Zr6CBi (R-3)

This crystal was modelled from Ti6CSb (R-3) by replacing Ti by Zr, then replacing Sb by Bi.

How was it computed?
Our DFT code relaxed the cell in r2SCAN, with our DFT code's soft PAW datasets, plane waves to 500 eV, Gaussian smearing of 0.1 eV. A copy was also relaxed with the hybrid HSE06 (our DFT code), PBEsol (our DFT code) and the machine-learned potential SevenNet-0.

Computing times, on virtual CPUs of a shared AMD EPYC server
Method | k-points | One run
r2SCAN (our DFT code) | 7×7×7 | 79 s on 1 CPU
PBEsol (our DFT code) | 7×7×7 | 43 s on 1 CPU
MS-B86bl (VASP) | 7×7×7 | not given
r2SCAN+SOC (our DFT code) | 7×7×7 | 76 s on 2 CPUs
HISS (our DFT code) | 6×6×6 | 45 s on 6 CPUs
HSE06 (our DFT code) | 6×6×6 | 34 s on 6 CPUs
SevenNet-0 | n/a | under 1 s on 1 CPU
One run is the wall time to compute the 8-atom cell from scratch, at fixed geometry with those k-points, plus any analysis of its bands, orbitals and charges, which differs between methods.

The formation energy's elemental references include diamond-cubic C. HSE06 tends to make a metal's bands too wide and its moments too large, so a GGA is often nearer to measurement. The density of states is a broadened average over interpolated bands, and can be 20% or more from the value at the Fermi level itself.

Where are the atoms?
{"space_group": "R-3 (No. 148, hexagonal axes)", "abc_angstrom": [8.791, 8.791, 7.682], "angles": [90, 90, 120], "sites": [["C", "3a", 0, 0, 0], ["Zr", "18f", 0.1594, 0.2531, 0.1515], ["Bi", "3b", 0, 0, 0.5]]}

What is known of its stability?
At 0 K, PBEsol finds no imaginary vibration at the zone centre.

What does the calculation predict?
Property | r2SCAN | HSE06 | PBEsol | SevenNet-0
Formation energy (eV/atom) | −0.402 | −0.416 | −0.358 | −0.327
Volume per atom (Å³) | 21.42 | 21.26 | 20.70 | 21.89
Bulk modulus (GPa) | 109 | 113 | 109 | 79
Density of states at E_F (states/eV per atom) | 0.49 | 0.32 | 0.73 | n/a
Shear modulus (GPa) | 56 | 62 | 52 | 17
Debye temperature from elasticity (K) | 328 | 343 | 315 | 184
Highest phonon at Γ (cm⁻¹) | n/a | 614 | 608 | 494

It has no band gap in r2SCAN, and the states at the Fermi level are mainly Zr d. It has none in HISS or HSE06 either.